Tetragonal W2Co3Al3 from first principles

This crystal was built from Ti2Co3Al3 (P4mm; itself made from TiAl3 by substitution) by replacing Ti by W.

How was it computed?
r2SCAN: meta-GGA DFT (VASP), gave the structure
PBEsol: plane-wave DFT (VASP), relaxed for itself
MACE-MPA-0: machine-learned potential, relaxed for itself

Computing times, on virtual CPUs of a shared AMD EPYC server
Method | k-points | One run
r2SCAN (VASP) | 9×9×5 | not given
r2SCAN (GPAW) | 9×9×5 | 2.2 min on 8 CPUs
PBEsol (VASP) | 9×9×5 | not given
revTPSS (VASP) | 9×9×5 | not given
MACE-MPA-0 | n/a | under 1 s on 1 CPU
PBEsol+DMFT (w2dynamics) | 12×12×6 | not given
One run is the wall time to compute the 8-atom cell from scratch, at fixed geometry with those k-points, plus any analysis of its bands, orbitals and charges, which differs between methods. DMFT's k-points and times are for primitive cells, which can have fewer atoms, and one run covers its bands and all the iterations of its loop.

The properties listed below are for a state with no moment on Co. The density of states is a broadened average over interpolated bands, and can be 20% or more from the value at the Fermi level itself.

Where are the atoms?
{"space_group": "P4mm (No. 99)", "abc_angstrom": [3.75, 3.75, 7.405], "angles": [90, 90, 90], "sites": [["Al", "2c", 0, 0.5, 0.2675], ["Al", "1b", 0.5, 0.5, 0.9508], ["W", "1a", 0, 0, 0.013], ["W", "1a", 0, 0, 0.5285], ["Co", "2c", 0, 0.5, 0.733], ["Co", "1b", 0.5, 0.5, 0.5067]]}

What is known of its stability?
At 0 K, MACE-MPA-0 finds no imaginary vibration in a supercell of 32 atoms.

What does the calculation predict?
Property | r2SCAN | PBEsol | MACE-MPA-0
Formation energy (eV/atom) | 0.012 | −0.082 | −0.103
Volume per atom (Å³) | 13.02 | 12.94 | 13.05
Bulk modulus (GPa) | n/a | n/a | 175
Density of states at E_F (states/eV per atom) | 0.75 | 0.82 | n/a

It has no band gap in r2SCAN, and the states at the Fermi level are mainly Co d and W d. The force field EAM disagrees on the volume per atom, giving 14.70 Å³. The hybrid HSE06 in the program VASP has no result, as it failed a test of convergence. Dynamical mean-field theory (PBEsol+DMFT in w2dynamics; U = 7.3 eV and J = 0.88 eV on Co d) describes the paramagnet at 600 K. Such results depend on U and J. The paramagnet is a Fermi liquid. It has a mass enhancement of 1.4 and no large unscreened d moment.